Crystal record: Li2BaCaBi2 (P-3m1)

Li2BaCaBi2 was derived from Li2BaCaAs2 (P-3m1) by replacing As by Bi.

Method
Structure relaxed by PBEsol in the program VASP. Also run on that structure: the hybrid HSE06 (VASP).

Computing times, on virtual CPUs of a shared Intel Xeon server
Method | k-points | One run
PBEsol (VASP) | 7×7×3 | not given
r2SCAN (GPAW) | 7×7×3 | 2.7 min on 2 CPUs
HSE06 (VASP) | 4×4×2 | not given
r2SCANh (VASP) | 4×4×2 | not given
One run is the wall time to compute the 6-atom cell from scratch, at fixed geometry with those k-points, plus any analysis of its bands, orbitals and charges, which differs between methods.

Spin-orbit coupling is left out of the properties listed below, though the crystal holds Bi. For the thermal conductivity, force constants were fitted to randomly displaced supercells, with k-meshes of their own, for the phonons' Boltzmann equation with three-phonon, four-phonon and isotope scattering. The crystal is perfect, ordered and at its 0 K volume, and conduction and scattering by electrons are left out. With PBEsol, half of about 90 measured crystals came within a fifth and nine in ten within a factor of 1.7, not counting the softest and most anharmonic, for which no value is given. Heat that tunnels between modes is added, by Wigner's formula. Where vibrations are sensitive to thermal motion, as here, PBEsol has typically come out a sixth too low. A random alloy can conduct several times less than an ordered one, and tens of times less if its masses differ widely. A learned potential lacks long-range dipole forces, and is typically 10 to 25% from DFT.

Structure
The crystal is trigonal (P-3m1). Its primitive cell in extended XYZ format, in Å:
6
Lattice="4.8912 0 0 -2.4456 4.2359 0 0 0 8.2153" pbc="T T T"
Li 0 2.824 2.729
Li 2.446 1.412 5.487
Ca 0 0 4.108
Bi 0 2.824 5.949
Bi 2.446 1.412 2.266
Ba 0 0 0

Stability
At 0 K, PBEsol finds no imaginary vibration at the zone centre.

Properties
Method | Band gap (eV) | Formation energy (eV/atom) | Volume per atom (Å³) | Mean lattice thermal conductivity at 300 K (W/(m K))
PBEsol | 0.12 | −0.874 | 28.37 | 2.23
HSE06 | 0.62 | n/a | n/a | n/a

The hybrid r2SCANh in the program VASP disagrees on the band gap, giving 0.88 eV.